Relaxed structures: UCuGe

In UCuGe, every U atom was replaced by Y or La. Each began in the structure of UCuGe, and the atoms and the lattice relaxed within its symmetry.

UCuGe (P-6m2), spin-polarized, relaxed in rVV10 (our DFT code):
{"group": "P-6m2", "cell": {"a": 4.173, "c": 3.948}, "sites": [["Cu", "1b", 0, 0, 0.5], ["Ge", "1d", "1/3", "2/3", 0.5], ["U", "1e", "2/3", "1/3", 0]]}

UCuGe (P-6m2), spin-polarized, relaxed in optPBE-vdW (VASP):
{"group": "P-6m2", "cell": {"a": 4.159, "c": 3.917}, "sites": [["Cu", "1b", 0, 0, 0.5], ["Ge", "1d", "1/3", "2/3", 0.5], ["U", "1e", "2/3", "1/3", 0]]}

YCuGe (P-6m2), relaxed in PBEsol (VASP):
{"group": "P-6m2", "cell": {"a": 4.145, "c": 3.739}, "sites": [["Cu", "1b", 0, 0, 0.5], ["Ge", "1d", "1/3", "2/3", 0.5], ["Y", "1e", "2/3", "1/3", 0]]}

YCuGe (P-6m2), relaxed in rVV10 (our DFT code):
{"group": "P-6m2", "cell": {"a": 4.215, "c": 3.828}, "sites": [["Cu", "1b", 0, 0, 0.5], ["Ge", "1d", "1/3", "2/3", 0.5], ["Y", "1e", "2/3", "1/3", 0]]}

YCuGe (P-6m2), relaxed in optPBE-vdW (VASP):
{"group": "P-6m2", "cell": {"a": 4.201, "c": 3.835}, "sites": [["Cu", "1b", 0, 0, 0.5], ["Ge", "1d", "1/3", "2/3", 0.5], ["Y", "1e", "2/3", "1/3", 0]]}

YCuGe (P-6m2), relaxed in r2SCAN (our DFT code) (doubtful: it relaxed to a cell whose proportions differ from the given one's by over 8%):
{"group": "P-6m2", "cell": {"a": 4.101, "c": 3.995}, "sites": [["Cu", "1b", 0, 0, 0.5], ["Ge", "1d", "1/3", "2/3", 0.5], ["Y", "1e", "2/3", "1/3", 0]]}

LaCuGe (P-6m2), relaxed in PBEsol (VASP):
{"group": "P-6m2", "cell": {"a": 4.203, "c": 4.171}, "sites": [["Cu", "1b", 0, 0, 0.5], ["Ge", "1d", "1/3", "2/3", 0.5], ["La", "1e", "2/3", "1/3", 0]]}

LaCuGe (P-6m2), relaxed in rVV10 (our DFT code):
{"group": "P-6m2", "cell": {"a": 4.292, "c": 4.259}, "sites": [["Cu", "1b", 0, 0, 0.5], ["Ge", "1d", "1/3", "2/3", 0.5], ["La", "1e", "2/3", "1/3", 0]]}

LaCuGe (P-6m2), relaxed in optPBE-vdW (VASP):
{"group": "P-6m2", "cell": {"a": 4.284, "c": 4.243}, "sites": [["Cu", "1b", 0, 0, 0.5], ["Ge", "1d", "1/3", "2/3", 0.5], ["La", "1e", "2/3", "1/3", 0]]}

LaCuGe (P-6m2), held on the lattice of UCuGe, relaxed in PBEsol (VASP):
{"group": "P-6m2", "cell": {"a": 4.087, "c": 3.788}, "sites": [["Cu", "1b", 0, 0, 0.5], ["Ge", "1d", "1/3", "2/3", 0.5], ["La", "1e", "2/3", "1/3", 0]]}

LaCuGe (P-6m2), held on the lattice of UCuGe, relaxed in rVV10 (our DFT code):
{"group": "P-6m2", "cell": {"a": 4.173, "c": 3.948}, "sites": [["Cu", "1b", 0, 0, 0.5], ["Ge", "1d", "1/3", "2/3", 0.5], ["La", "1e", "2/3", "1/3", 0]]}

LaCuGe (P-6m2), held on the lattice of UCuGe, relaxed in optPBE-vdW (VASP):
{"group": "P-6m2", "cell": {"a": 4.159, "c": 3.917}, "sites": [["Cu", "1b", 0, 0, 0.5], ["Ge", "1d", "1/3", "2/3", 0.5], ["La", "1e", "2/3", "1/3", 0]]}

LaCuGe (P-6m2), held on the lattice of UCuGe, relaxed in r2SCAN (our DFT code):
{"group": "P-6m2", "cell": {"a": 4.147, "c": 3.979}, "sites": [["Cu", "1b", 0, 0, 0.5], ["Ge", "1d", "1/3", "2/3", 0.5], ["La", "1e", "2/3", "1/3", 0]]}
